Relaxed structures: LaIrZn

In LaIrZn, every Ir atom was replaced by Co, Ru or Rh. Each began in the structure of LaIrZn, and the atoms and the lattice relaxed within its symmetry.

LaCoZn (P-62m), relaxed in PBEsol (Quantum ESPRESSO):
{"group": "P-62m", "cell": {"a": 6.987, "c": 3.898}, "sites": [["Co", "1a", 0, 0, 0], ["Co", "2d", "1/3", "2/3", 0.5], ["La", "3f", 0, 0.5798, 0], ["Zn", "3g", 0, 0.227, 0.5]]}

LaRuZn (P-62m), relaxed in r2SCAN (VASP):
{"group": "P-62m", "cell": {"a": 7.029, "c": 4.215}, "sites": [["La", "3f", 0, 0.5834, 0], ["Ru", "1a", 0, 0, 0], ["Ru", "2d", "1/3", "2/3", 0.5], ["Zn", "3g", 0, 0.2303, 0.5]]}

LaRuZn (P-62m), relaxed in PBEsol (Quantum ESPRESSO):
{"group": "P-62m", "cell": {"a": 6.946, "c": 4.174}, "sites": [["La", "3f", 0, 0.582, 0], ["Ru", "1a", 0, 0, 0], ["Ru", "2d", "1/3", "2/3", 0.5], ["Zn", "3g", 0, 0.2311, 0.5]]}

LaRhZn (P-62m), relaxed in PBEsol (Quantum ESPRESSO):
{"group": "P-62m", "cell": {"a": 7.16, "c": 4.045}, "sites": [["La", "3f", 0, 0.585, 0], ["Rh", "1a", 0, 0, 0], ["Rh", "2d", "1/3", "2/3", 0.5], ["Zn", "3g", 0, 0.232, 0.5]]}

LaCoZn (P-62m), held on the lattice of LaIrZn, relaxed in r2SCAN (VASP):
{"group": "P-62m", "cell": {"a": 7.297, "c": 4.068}, "sites": [["Co", "1a", 0, 0, 0], ["Co", "2d", "1/3", "2/3", 0.5], ["La", "3f", 0, 0.5802, 0], ["Zn", "3g", 0, 0.2203, 0.5]]}

LaCoZn (P-62m), held on the lattice of LaIrZn, relaxed in PBEsol (Quantum ESPRESSO):
{"group": "P-62m", "cell": {"a": 7.196, "c": 4.041}, "sites": [["Co", "1a", 0, 0, 0], ["Co", "2d", "1/3", "2/3", 0.5], ["La", "3f", 0, 0.5814, 0], ["Zn", "3g", 0, 0.2242, 0.5]]}
